Relaxed structures: W2MoN3

Films of W2MoN3 with (11-20) faces were cut to different thicknesses. Each has the bulk's composition, and bare surfaces. The in-plane lattice was held at the bulk's, and all atoms relaxed.

The (11-20) surface of W2MoN3 (P-6m2), 4.3 Å film, relaxed in PBEsol (VASP):
18
Lattice="8.5954 0 0 0 4.9325 0 0 0 15.8452" pbc="T T F"
W 2.858 2.579 6.646
W 5.737 2.579 6.646
N 1.461 4.062 6.581
N 4.298 4.058 6.58
N 7.135 4.062 6.581
Mo 0 2.572 6.677
N 1.458 1.558 7.923
N 4.298 1.579 7.923
N 7.137 1.558 7.923
Mo 0 4.869 7.923
W 2.861 4.901 7.923
W 5.734 4.901 7.923
Mo 0 2.572 9.168
W 2.858 2.579 9.2
W 5.737 2.579 9.2
N 1.461 4.062 9.264
N 4.298 4.058 9.265
N 7.135 4.062 9.264

The (11-20) surface of W2MoN3 (P-6m2), 5.7 Å film, relaxed in PBEsol (VASP):
24
Lattice="8.5954 0 0 0 4.9325 0 0 0 17.2679" pbc="T T F"
N 1.458 4.052 6.575
N 4.298 4.058 6.583
N 7.138 4.052 6.575
Mo 0 2.575 6.711
W 2.862 2.574 6.673
W 5.733 2.574 6.673
N 1.462 1.604 7.902
N 4.298 1.613 7.904
N 7.134 1.604 7.902
Mo 0 4.907 7.861
W 2.86 4.924 7.862
W 5.735 4.924 7.862
Mo 0 2.441 9.407
W 2.86 2.457 9.406
W 5.735 2.457 9.406
N 1.462 4.07 9.366
N 4.298 4.079 9.364
N 7.134 4.07 9.366
Mo 0 0.109 10.556
W 2.862 0.108 10.595
W 5.733 0.108 10.595
N 1.458 1.585 10.693
N 4.298 1.592 10.685
N 7.138 1.585 10.693

The (11-20) surface of W2MoN3 (P-6m2), 7.1 Å film, relaxed in PBEsol (VASP):
30
Lattice="8.5954 0 0 0 4.9325 0 0 0 18.6905" pbc="T T F"
W 2.864 2.574 6.634
W 5.731 2.574 6.634
N 1.482 4.075 6.568
N 4.298 4.077 6.569
N 7.113 4.075 6.568
Mo 0 2.6 6.701
N 1.479 1.602 7.907
N 4.298 1.613 7.915
N 7.116 1.602 7.907
Mo 0 4.884 7.858
W 2.868 4.917 7.867
W 5.728 4.917 7.867
Mo 0 2.404 9.345
W 2.858 2.443 9.345
W 5.737 2.443 9.345
N 1.5 4.109 9.345
N 4.298 4.124 9.345
N 7.095 4.109 9.345
N 1.479 1.602 10.783
N 4.298 1.613 10.776
N 7.116 1.602 10.783
Mo 0 4.884 10.832
W 2.868 4.917 10.823
W 5.728 4.917 10.823
Mo 0 2.6 11.99
W 2.864 2.574 12.057
W 5.731 2.574 12.057
N 1.482 4.075 12.122
N 4.298 4.077 12.122
N 7.113 4.075 12.122

The (11-20) surface of W2MoN3 (P-6m2), 8.5 Å film, relaxed in PBEsol (VASP):
36
Lattice="8.5954 0 0 0 4.9325 0 0 0 20.1131" pbc="T T F"
N 1.477 4.086 6.562
N 4.298 4.105 6.552
N 7.118 4.086 6.562
Mo 0 2.584 6.728
W 2.862 2.586 6.654
W 5.734 2.586 6.654
Mo 0 4.88 7.823
N 1.485 1.586 7.895
N 4.298 1.616 7.906
N 7.11 1.586 7.895
W 2.871 4.915 7.851
W 5.724 4.915 7.851
Mo 0 2.433 9.327
W 2.856 2.452 9.343
W 5.74 2.452 9.343
N 1.48 4.103 9.359
N 4.298 4.118 9.357
N 7.116 4.103 9.359
N 1.48 1.637 10.754
N 7.116 1.637 10.754
N 4.298 1.652 10.756
Mo 0 4.899 10.786
W 2.856 4.918 10.77
W 5.74 4.918 10.77
N 1.485 4.052 12.218
N 4.298 4.082 12.207
N 7.11 4.052 12.218
Mo 0 2.413 12.291
W 2.871 2.448 12.262
W 5.724 2.448 12.262
Mo 0 0.118 13.385
W 2.862 0.12 13.459
W 5.734 0.12 13.459
N 1.477 1.62 13.551
N 4.298 1.639 13.561
N 7.118 1.62 13.551
